Computed properties of CsCuBr3 (P63/mmc)

The starting structure is that of CsCuCl3 (P6_3mc), with Cl replaced by Br.

The geometry is from PBEsol (VASP, 500 eV cutoff) under symmetry constraints. Values from the machine-learned potential MACE-MPA-0 follow a separate relaxation.

Computing times, on virtual CPUs of a shared server
Method | k-points | One run
PBEsol (VASP) | 5×5×5 | 2.7 min on 4 CPUs
MACE-MPA-0 | n/a | under 1 s on 1 CPU
One run is the wall time to compute the 10-atom cell from scratch, at fixed geometry with those k-points, plus any analysis of its bands, orbitals and charges, which differs between methods.

A machine-learned potential finds that this structure, once disturbed, distorts and gains at least 17 meV per atom. The density of states is a broadened average over interpolated bands, and can be 20% or more from the value at the Fermi level itself. PBEsol often misses the gap of magnetic compounds like this one. The formation energy's elemental references include the Br2 molecule. The spins were started parallel, and another order may lie lower. The k-mesh alone can make changes of about 3% in the density of states, so its trend here is hardly resolved.

The crystal is hexagonal (P63/mmc). Its primitive cell in fractional coordinates:
a, b, c = 7.308, 7.308, 6.214 Å; α, β, γ = 90°, 90°, 120°
Cu 0 0 0.521
Cu 0 0 0.021
Br 0.1614 0.3227 0.271
Br 0.3227 0.1614 0.771
Br 0.8386 0.1614 0.771
Br 0.8386 0.6773 0.771
Br 0.6773 0.8386 0.271
Br 0.1614 0.8386 0.271
Cs 0.3333 0.6667 0.771
Cs 0.6667 0.3333 0.271

Property | PBEsol | MACE-MPA-0
Formation energy (eV/atom) | −1.033 | −1.040
Spin moment per atom (μB) | 0.12 | n/a
Volume per atom (Å³) | 28.74 | 32.86
Density of states at E_F (states/eV per atom) | 0.85 | n/a

It has no band gap in PBEsol, and the states at the Fermi level are mainly Cu d and Br p. In GPAW, PBEsol converged to another spin state.

At 0 K, MACE-MPA-0 finds it unstable, with imaginary vibration at the zone centre (down to 51i cm⁻¹).